Relaxed structures: SrLaI4

Films of SrLaI4 with (001) faces were cut to different thicknesses. Each has the bulk's composition, and bare surfaces. The in-plane lattice was held at the bulk's, and all atoms relaxed.

SrLaI4 (C2/c), relaxed in PBE (VASP):
{"group": "C2/c", "cell": {"a": 10.361, "b": 15.048, "c": 7.574, "beta": 124.93}, "sites": [["I", "8f", 0.1225, 0.1768, 0.087], ["I", "8f", 0.1957, 0.4386, 0.2624], ["La", "4e", 0, 0.0007, 0.25], ["Sr", "4e", 0, 0.3652, 0.75]]}

The (001) surface of SrLaI4 (C2/c), 6.2 Å film, relaxed in PBE (VASP):
12
Lattice="9.1352 0.0001 0 -3.2593 8.5339 0 0 0 18.1286" pbc="T T F"
I -0.344 7.722 6.833
I 3.39 5.565 6.957
I 0.426 2.321 7.209
Sr 3.725 2.247 7.807
La 5.761 7.636 7.917
I 6.23 0.442 9.079
I 6.322 4.519 9.05
La 3.531 5.86 10.211
Sr -0.309 2.715 10.322
I 2.99 2.641 10.92
I 5.902 7.931 11.172
I 0.501 5.773 11.296

The (001) surface of SrLaI4 (C2/c), 9.3 Å film, relaxed in PBE (VASP):
18
Lattice="9.1352 0.0001 0 -3.2593 8.5339 0 0 0 21.2335" pbc="T T F"
I -0.575 7.813 6.432
I 2.983 5.541 7.263
I 0.278 2.286 7.37
Sr 3.626 2.212 7.597
La 5.514 7.582 7.664
I 6.348 4.48 8.573
I 6.225 0.413 9.375
Sr -0.6 2.754 10.617
La 4.023 5.86 10.617
I -2.537 8.01 10.575
I 2.933 2.687 10.659
I 0.762 5.747 11.859
I 6.142 4.181 12.66
La 2.946 3.853 13.569
Sr -1.846 7.532 13.636
I 0.15 2.1 13.863
I 3.95 6.946 13.971
I 3.818 0.925 14.801

The (001) surface of SrLaI4 (C2/c), 12.4 Å film, relaxed in PBE (VASP):
24
Lattice="9.1352 0.0001 0 -3.2593 8.5339 0 0 0 24.3383" pbc="T T F"
I -0.397 7.726 6.568
I 3.134 5.444 7.216
I 0.412 2.226 7.328
Sr 3.727 2.137 7.749
La 5.648 7.504 7.657
I 6.448 4.401 8.593
I 6.331 0.347 9.289
Sr -0.49 2.724 10.496
La 4.072 5.802 10.501
I -2.5 7.933 10.632
I 3.048 2.604 10.829
I 0.759 5.699 11.551
I 6.074 4.224 12.788
I 3.784 7.319 13.51
I 0.197 1.99 13.706
La 2.76 4.121 13.838
Sr -1.813 7.199 13.842
I 3.76 1.042 15.049
I 0.385 5.522 15.745
Sr 3.105 7.786 16.59
La 1.184 2.419 16.681
I -2.715 7.697 17.01
I 3.698 4.479 17.122
I 7.229 2.197 17.77
